Crystal record: Co2PtPd3Ni6 (Pmm2)

Co2PtPd3Ni6 was derived from Fe2PtPd3Ni6 (Pmm2; itself made from Ni3Fe by substitution) by replacing Fe by Co.

We optimised the atoms and lattice with plane-wave PBE in VASP, keeping the symmetry. For comparison we relaxed it with the machine-learned potential MACE-MPA-0.

Computing times, on virtual CPUs of a shared server
Method | k-points | One run
PBE (VASP) | 8×9×3 | 3.5 min on 16 CPUs
MACE-MPA-0 | n/a | under 1 s on 1 CPU
One run is the wall time to compute the 12-atom cell from scratch, at fixed geometry with those k-points, plus any analysis of its bands, orbitals and charges, which differs between methods.

The density of states is a broadened average over interpolated bands, and can be 20% or more from the value at the Fermi level itself. The spins were started parallel, and another order may lie lower.

Orthorhombic, Pmm2 (No. 25), with a = 3.663 Å, b = 3.700 Å, c = 11.097 Å
Co 1a (0, 0, 0.9918), 1a (0, 0, 0.6770)
Ni 1c (1/2, 0, 0.8425), 1d (1/2, 1/2, 0.9907), 1b (0, 1/2, 0.8427), 1b (0, 1/2, 0.5041), 1c (1/2, 0, 0.1529), 1d (1/2, 1/2, 0.3300)
Pd 1c (1/2, 0, 0.5061), 1d (1/2, 1/2, 0.6810), 1b (0, 1/2, 0.1523)
Pt 1a (0, 0, 0.3289)

Property | Method and value
Formation energy (eV/atom) | PBE gives 0.022, MACE-MPA-0 gives 0.026
Spin moment per atom (μB) | PBE gives 0.76
Volume per atom (Å³) | PBE gives 12.53, MACE-MPA-0 gives 12.58
Bulk modulus (GPa) | MACE-MPA-0 gives 196
Density of states within 0.4 eV of E_F (states/eV per atom) | PBE gives 1.43

It has no band gap in PBE, and the states at the Fermi level are mainly Ni d and Co d.

At 0 K, MACE-MPA-0 finds no imaginary vibration in a supercell of 48 atoms. In PBE it is unstable against its elements.